Computed properties of La2GdAl3F18 (Immm)

La2GdAl3F18 was modelled from LaFeF6 (Fm-3m) by replacing Fe by Al, then replacing 33.3% of the La by Gd in an ordered pattern.

Method
We optimised the atoms and lattice with plane-wave PBEsol in our DFT code, keeping the symmetry. We then ran the hybrid HSE06 (VASP) on the result. For comparison we relaxed it with the machine-learned potential SevenNet-0 and r2SCAN (our DFT code).

Computing times, on virtual CPUs of a shared AMD EPYC server
Method | k-points | One run
PBEsol (our DFT code) | 4×4×4 | 1.8 min on 2 CPUs
r2SCAN (our DFT code) | 4×4×4 | 60 s on 2 CPUs
HISS (our DFT code) | 3×3×3 | 2.2 min on 6 CPUs
HSE06 (VASP) | 2×2×2 | not given
SevenNet-0 | n/a | under 1 s on 1 CPU
One run is the wall time to compute the 24-atom cell from scratch, at fixed geometry with those k-points, plus any analysis of its bands, orbitals and charges, which differs between methods. Semilocal runs correct the energies, forces and stresses of HISS (our DFT code) for a coarse k-mesh, and a single run's time leaves them out.

PBEsol: Without U the 4f levels lie too near the Fermi level. HSE06: An open 4f shell can settle in one of several states. r2SCAN: Without U the 4f levels lie too near the Fermi level. The spins were started parallel, and another order may lie lower.

Structure
The crystal is orthorhombic, Immm (No. 71), with a = 5.781 Å, b = 8.184 Å, c = 17.380 Å. Its sites are F 4g (0, 0.274, 0), 8l (0, 0.280, 0.3377), 8m (0.280, 0, 0.4263), 8m (0.279, 0, 0.2361), 8m (0.275, 0, 0.0884); Al 2d (0, 1/2, 0), 4j (1/2, 0, 0.1618); Gd 2a (0, 0, 0); La 4i (0, 0, 0.3318). La has 6 F at 2.30 to 2.31 Å; Gd has 6 F at 2.21 to 2.24 Å; Al has 6 F at 1.80 to 1.85 Å.

Stability
At 0 K, PBEsol finds a vibration that is very soft or unstable.

Properties
Method | Band gap (eV) | Formation energy (eV/atom) | Spin moment per atom (μB) | Volume per atom (Å³)
PBEsol | 4.64 | −3.806 | 0.29 | 17.13
HSE06 | 9.31 | n/a | 0.29 | n/a
SevenNet-0 | n/a | −3.805 | n/a | 17.54
r2SCAN | 6.41 | −4.091 | 0.29 | 17.24

In PBEsol the valence edge is mainly Gd f and F p; the conduction edge is mainly Gd f.